Relaxed structures: InAl3O6

One point defect at a time was put into InAl3O6: In-on-Al antisite (site 2 of 2); Al interstitial. The perfect cell has 30 atoms. Its lattice was held, and the atoms relaxed.

A neutral In-on-Al antisite (site 2 of 2) in InAl3O6 (R-3), 30-atom cell, relaxed in PBEsol (VASP):
30
Lattice="-5.0763 -1.4087 2.4399 -5.0763 2.8174 -4.8798 0 -4.226 -7.3197" pbc="T T T"
In -5.663 -2.813 -9.752
O -4.051 -1.428 -8.906
O -6.077 -0.034 -8.215
O -6.164 -2.866 -7.813
Al -4.833 -4.24 -7.276
Al -9.859 -1.394 -7.348
Al -5.049 -1.392 -7.299
O -4.068 0.052 -6.587
O -4.049 -2.776 -6.433
O -6.035 -4.286 -5.754
O -1.032 -3.928 -5.822
O -6.034 -1.329 -5.701
O -6.063 1.355 -5.609
In -7.62 -0.054 -4.983
Al -5.31 -2.823 -4.892
In -2.526 -2.695 -4.885
Al -4.794 -0.002 -4.897
O -4.002 -4.163 -4.149
O -4.039 -1.463 -4.066
O -4.021 1.439 -4.051
O -6.141 -0.246 -3.441
O -6.023 -2.844 -3.196
Al -10.073 1.417 -2.465
Al -5.056 -1.433 -2.434
Al -0.267 -1.409 -2.434
In -2.614 1.346 -2.341
O -4.072 -2.785 -1.567
O -4.068 -0.035 -1.628
O -6.096 -1.33 -0.798
O -4.051 -1.512 0.789

A neutral Al interstitial in InAl3O6 (R-3), 30-atom cell, spin-polarized, relaxed in PBEsol (VASP):
31
Lattice="-5.0763 -1.4087 2.4399 -5.0763 2.8174 -4.8798 0 -4.226 -7.3197" pbc="T T T"
O -5.959 -1.442 -10.501
Al -4.758 -0.286 -9.637
O -3.975 -1.66 -8.81
O -6.047 -2.976 -8.01
O -5.91 -0.182 -8.019
Al -5.053 1.329 -7.303
Al -5.027 -1.562 -7.21
O -3.884 -0.15 -6.471
O -4.074 -2.892 -6.351
O -6.06 -4.365 -5.668
O -6.009 -1.443 -5.619
O -5.617 1.325 -5.589
Al -5.238 -2.937 -4.819
Al -4.731 -0.071 -4.805
In -2.466 -2.852 -4.728
Al -7.25 -1.162 -4.3
O -4.12 -4.229 -3.996
O -4.139 -1.553 -3.962
O -3.971 1.32 -3.85
O -6.443 -2.589 -3.418
O -6.132 -0.089 -3.263
Al -5.238 -1.5 -2.416
Al -5.323 1.291 -2.378
Al -9.961 1.358 -2.376
In -2.492 1.283 -2.334
O -4.372 -2.909 -1.729
O -4.08 -0.125 -1.607
In -2.603 -1.84 -0.905
O -6.069 -1.452 -0.704
Al -4.853 -0.067 0.101
O -3.972 -1.429 0.86
